Crystal record: Pb3CdSSe3 (Imm2)

The starting structure is that of PbSe (Cmcm), with 1/4 of the Pb replaced by Cd and 1/4 of the Se replaced by S in one ordered arrangement.

The geometry is from r2SCAN+rVV10 (our DFT code, 500 eV cutoff) under symmetry constraints. Single-point runs followed with the hybrid HSE06 (VASP). Values from rVV10 (our DFT code) follow a separate relaxation.

Computing times, on virtual CPUs of a shared AMD EPYC server
Method | k-points | One run
r2SCAN+rVV10 (our DFT code) | 6×6×6 | 2.1 min on 1 CPU
r2SCAN+rVV10 (VASP) | 6×6×6 | not given
rVV10 (our DFT code) | 6×6×6 | 1.7 min on 1 CPU
r2SCAN (VASP) | 6×6×6 | not given
TASK (GPAW) | 6×6×6 | not given
M06-SX (VASP) | 4×4×4 | not given
HSE06 (VASP) | 4×4×4 | not given
One run is the wall time to compute the 8-atom cell from scratch, at fixed geometry with those k-points, plus any analysis of its bands, orbitals and charges, which differs between methods.

Spin-orbit coupling is left out of the properties listed below, though the crystal holds Pb. The formation energy's elemental references include the S8 molecule.

data_Pb3CdSSe3
_symmetry_space_group_name_H-M 'Imm2'
_symmetry_Int_Tables_number 44
_cell_length_a 4.103
_cell_length_b 8.549
_cell_length_c 12.26
_cell_angle_alpha 90
_cell_angle_beta 90
_cell_angle_gamma 90
loop_
_atom_site_label
_atom_site_fract_x
_atom_site_fract_y
_atom_site_fract_z
S1 0 0 0.8363
Se1 0 0.2221 0.1327
Se2 0.5 0 0.3826
Cd1 0.5 0 0.1635
Pb1 0 0.2612 0.3676
Pb2 0 0 0.6169

Cd has 5 Se at 2.69 to 2.82 Å.

Band gap (eV): r2SCAN+rVV10 gives 1.06, HSE06 gives 1.36, rVV10 gives 0.77
Formation energy (eV/atom): r2SCAN+rVV10 gives −0.634, rVV10 gives −0.525
Volume per atom (Å³): r2SCAN+rVV10 gives 26.88, rVV10 gives 28.15
Harmonic-mean electron mass (m_e): r2SCAN+rVV10 gives 0.422
Harmonic-mean hole mass (m_e): r2SCAN+rVV10 gives 0.23, rVV10 gives 0.24
Highest TO phonon at Γ (cm⁻¹): rVV10 gives 202

In r2SCAN+rVV10 the gap is indirect; the valence edge is mainly Se p, S p and Pb s; the conduction edge is mainly Pb p and Cd s.

At 0 K, rVV10 finds almost no stiffness against one strain.